Tetragonal Cr8Ir from first principles

The starting structure is a calculated one from the Alexandria database (agm003266979).

r2SCAN: meta-GGA DFT (VASP), gave the structure
PBEsol: plane-wave DFT (Quantum ESPRESSO), relaxed for itself
PET-OMat-S: machine-learned potential, relaxed for itself
AM05: plane-wave DFT (VASP), at the r2SCAN geometry

Computing times, on virtual CPUs of a shared Intel Xeon server
Method | k-points | One run
r2SCAN (VASP) | 11×11×11 | not given
r2SCAN (GPAW) | 11×11×11 | 12 min on 8 CPUs
PBEsol (Quantum ESPRESSO) | 11×11×11 | not given
AM05 (VASP) | 11×11×11 | not given
MVS (VASP) | 11×11×11 | not given
rSCAN (VASP) | 11×11×11 | not given
PET-OMat-S | n/a | under 1 s on 1 CPU
One run is the wall time to compute the 9-atom cell from scratch, at fixed geometry with those k-points, plus any analysis of its bands, orbitals and charges, which differs between methods.

The properties listed below are for a state with no moment on Cr. The density of states is a broadened average over interpolated bands, and can be 20% or more from the value at the Fermi level itself. The k-mesh alone can make changes of about 3% in the density of states, so its trend here is hardly resolved. A review of the runs doubts the formation energy from r2SCAN (VASP) and rSCAN (VASP), as the reference from which the result counts may be unsound.

Method | Formation energy (eV/atom) | Volume per atom (Å³) | Bulk modulus (GPa) | Density of states at E_F (states/eV per atom)
r2SCAN | 0.257 | 11.65 | n/a | 0.91
PBEsol | 0.029 | 11.55 | n/a | 1.03
PET-OMat-S | 0.021 | 11.98 | 220 | n/a
AM05 | n/a | n/a | n/a | 1.06

It has no band gap in r2SCAN, and the states at the Fermi level are mainly Cr d.

At 0 K, PET-OMat-S finds no imaginary vibration in a supercell of 18 atoms. In r2SCAN it is unstable against its elements.

data_Cr8Ir
_symmetry_space_group_name_H-M 'I4/mmm'
_symmetry_Int_Tables_number 139
_cell_length_a 8.59
_cell_length_b 8.59
_cell_length_c 2.842
_cell_angle_alpha 90
_cell_angle_beta 90
_cell_angle_gamma 90
loop_
_atom_site_label
_atom_site_fract_x
_atom_site_fract_y
_atom_site_fract_z
Cr1 0.3244 0.3244 0
Cr2 0 0.3358 0
Ir1 0 0 0